Relaxed structures: MnCo2Tl3

In MnCo2Tl3, every Tl atom was replaced by Mg, Ga or In. Each began in the structure of MnCo2Tl3, and the atoms and the lattice relaxed within its symmetry.

MnCo2Tl3 (P4/mmm), spin-polarized, relaxed in r2SCAN:
{"group": "P4/mmm", "cell": {"a": 3.261, "c": 10.258}, "sites": [["Co", "2g", 0, 0, 0.3512], ["Mn", "1a", 0, 0, 0], ["Tl", "1d", 0.5, 0.5, 0.5], ["Tl", "2h", 0.5, 0.5, 0.1895]]}

MnCo2Tl3 (P4/mmm), spin-polarized, relaxed in HSE06 (doubtful):
{"group": "P4/mmm", "cell": {"a": 3.392, "c": 10.792}, "sites": [["Co", "2g", 0, 0, 0.3401], ["Mn", "1a", 0, 0, 0], ["Tl", "1d", 0.5, 0.5, 0.5], ["Tl", "2h", 0.5, 0.5, 0.1816]]}

MnCo2Tl3 (P4/mmm), spin-polarized, relaxed in HISS (doubtful):
{"group": "P4/mmm", "cell": {"a": 3.392, "c": 10.812}, "sites": [["Co", "2g", 0, 0, 0.342], ["Mn", "1a", 0, 0, 0], ["Tl", "1d", 0.5, 0.5, 0.5], ["Tl", "2h", 0.5, 0.5, 0.1833]]}

MnCo2Mg3 (P4/mmm), spin-polarized, unstable to distortion according to a learned potential, relaxed in PBEsol:
{"group": "P4/mmm", "cell": {"a": 3.09, "c": 8.921}, "sites": [["Co", "2g", 0, 0, 0.3309], ["Mg", "1d", 0.5, 0.5, 0.5], ["Mg", "2h", 0.5, 0.5, 0.1812], ["Mn", "1a", 0, 0, 0]]}

MnCo2Mg3 (P4/mmm), spin-polarized, unstable to distortion according to a learned potential, relaxed in HSE06:
{"group": "P4/mmm", "cell": {"a": 3.368, "c": 8.944}, "sites": [["Co", "2g", 0, 0, 0.3651], ["Mg", "1d", 0.5, 0.5, 0.5], ["Mg", "2h", 0.5, 0.5, 0.1865], ["Mn", "1a", 0, 0, 0]]}

MnCo2Mg3 (P4/mmm), spin-polarized, unstable to distortion according to a learned potential, relaxed in HISS (doubtful: it relaxed to a cell whose proportions differ from the given one's by over 8%):
{"group": "P4/mmm", "cell": {"a": 3.279, "c": 9.875}, "sites": [["Co", "2g", 0, 0, 0.3474], ["Mg", "1d", 0.5, 0.5, 0.5], ["Mg", "2h", 0.5, 0.5, 0.1867], ["Mn", "1a", 0, 0, 0]]}

MnCo2Ga3 (P4/mmm), spin-polarized, relaxed in r2SCAN:
{"group": "P4/mmm", "cell": {"a": 2.787, "c": 9.511}, "sites": [["Co", "2g", 0, 0, 0.3452], ["Ga", "1d", 0.5, 0.5, 0.5], ["Ga", "2h", 0.5, 0.5, 0.1883], ["Mn", "1a", 0, 0, 0]]}

MnCo2Ga3 (P4/mmm), spin-polarized, relaxed in HISS (doubtful):
{"group": "P4/mmm", "cell": {"a": 2.958, "c": 9.857}, "sites": [["Co", "2g", 0, 0, 0.3449], ["Ga", "1d", 0.5, 0.5, 0.5], ["Ga", "2h", 0.5, 0.5, 0.1986], ["Mn", "1a", 0, 0, 0]]}

MnCo2In3 (P4/mmm), spin-polarized, relaxed in r2SCAN:
{"group": "P4/mmm", "cell": {"a": 3.113, "c": 9.982}, "sites": [["Co", "2g", 0, 0, 0.3434], ["In", "1d", 0.5, 0.5, 0.5], ["In", "2h", 0.5, 0.5, 0.1884], ["Mn", "1a", 0, 0, 0]]}

MnCo2In3 (P4/mmm), spin-polarized, relaxed in HSE06 (doubtful):
{"group": "P4/mmm", "cell": {"a": 3.19, "c": 10.952}, "sites": [["Co", "2g", 0, 0, 0.3429], ["In", "1d", 0.5, 0.5, 0.5], ["In", "2h", 0.5, 0.5, 0.1862], ["Mn", "1a", 0, 0, 0]]}

MnCo2In3 (P4/mmm), spin-polarized, relaxed in HISS (doubtful):
{"group": "P4/mmm", "cell": {"a": 3.17, "c": 11.203}, "sites": [["Co", "2g", 0, 0, 0.3444], ["In", "1d", 0.5, 0.5, 0.5], ["In", "2h", 0.5, 0.5, 0.1878], ["Mn", "1a", 0, 0, 0]]}

MnCo2Mg3 (P4/mmm), held on the lattice of MnCo2Tl3, spin-polarized, relaxed in r2SCAN:
{"group": "P4/mmm", "cell": {"a": 3.261, "c": 10.25}, "sites": [["Co", "2g", 0, 0, 0.3821], ["Mg", "1d", 0.5, 0.5, 0.5], ["Mg", "2h", 0.5, 0.5, 0.2114], ["Mn", "1a", 0, 0, 0]]}

MnCo2Mg3 (P4/mmm), held on the lattice of MnCo2Tl3, spin-polarized, relaxed in PBEsol:
{"group": "P4/mmm", "cell": {"a": 3.163, "c": 9.902}, "sites": [["Co", "2g", 0, 0, 0.372], ["Mg", "1d", 0.5, 0.5, 0.5], ["Mg", "2h", 0.5, 0.5, 0.2015], ["Mn", "1a", 0, 0, 0]]}

MnCo2Mg3 (P4/mmm), held on the lattice of MnCo2Tl3, spin-polarized, relaxed in HSE06:
{"group": "P4/mmm", "cell": {"a": 3.394, "c": 10.793}, "sites": [["Co", "2g", 0, 0, 0.3907], ["Mg", "1d", 0.5, 0.5, 0.5], ["Mg", "2h", 0.5, 0.5, 0.2178], ["Mn", "1a", 0, 0, 0]]}

MnCo2Mg3 (P4/mmm), held on the lattice of MnCo2Tl3, spin-polarized, relaxed in HISS:
{"group": "P4/mmm", "cell": {"a": 3.393, "c": 10.82}, "sites": [["Co", "2g", 0, 0, 0.3458], ["Mg", "1d", 0.5, 0.5, 0.5], ["Mg", "2h", 0.5, 0.5, 0.1985], ["Mn", "1a", 0, 0, 0]]}
